Zn3InO4 (I-42m)

Zn3InO4 was built from Zn3GaO4 (I-42m) by replacing Ga by In.

How was it computed?
We optimised the atoms and lattice with plane-wave r2SCAN in our DFT code, keeping the symmetry. For comparison we relaxed it with PBEsol (our DFT code).

Computing times, on virtual CPUs of a shared AMD EPYC server
Method | k-points | One run
r2SCAN (our DFT code) | 10×10×10 | 78 s on 1 CPU
PBEsol (our DFT code) | 10×10×10 | 38 s on 1 CPU
r2SCAN+rVV10 (VASP) | 10×10×10 | not given
HSE06 (our DFT code) | 8×8×8 | 67 s on 6 CPUs
HISS (our DFT code) | 8×8×8 | 57 s on 6 CPUs
One run is the wall time to compute the 8-atom cell from scratch, at fixed geometry with those k-points, plus any analysis of its bands, orbitals and charges, which differs between methods.

The resistivity is only the part that phonons cause in a perfect, ordered crystal, by the Boltzmann equation with harmonic phonons and no thermal expansion. In tests, half of 74 compounds measured 1.1 to 2 times r2SCAN's value, or 1.2 to 2.1 times PBEsol's, in part from their defects. A quarter measured more, carbides often several times as much, and a few about a third less than was computed. Oxides are less sure: in IrO₂, both functionals give only about a quarter of a clean crystal's value. The mean over directions is the inverse of the mean conductivity, and is near a polycrystal's value.

Where are the atoms?
The crystal is tetragonal (I-42m). Its primitive cell in POSCAR format:
Zn3InO4
1.0
-2.3553 2.3553 4.7009
2.3553 -2.3553 4.7009
2.3553 2.3553 -4.7009
O Zn In
4 3 1
Direct
0.107 0.6317 0
0.3683 0.3683 0.4752
0.6317 0.107 0
0.893 0.893 0.5248
0 0 0
0.25 0.75 0.5
0.75 0.25 0.5
0.5 0.5 0

What does the calculation predict?
Property | r2SCAN | PBEsol
Formation energy (eV/atom) | −1.482 | −1.345
Volume per atom (Å³) | 13.04 | 12.98
Resistivity from phonons at 300 K (mean over directions), in μΩ cm | 41.0 | 34.2
Bulk modulus (GPa) | n/a | 129

It has no band gap in r2SCAN, and the states at the Fermi level are mainly In s and O p. It has none in HSE06 or HISS either.

What is known of its stability?
At 0 K, r2SCAN finds no imaginary vibration in a supercell of 512 atoms, though the machine-learned potential SevenNet-0 finds it unstable, with imaginary vibration in a supercell of 64 atoms (down to 25i cm⁻¹).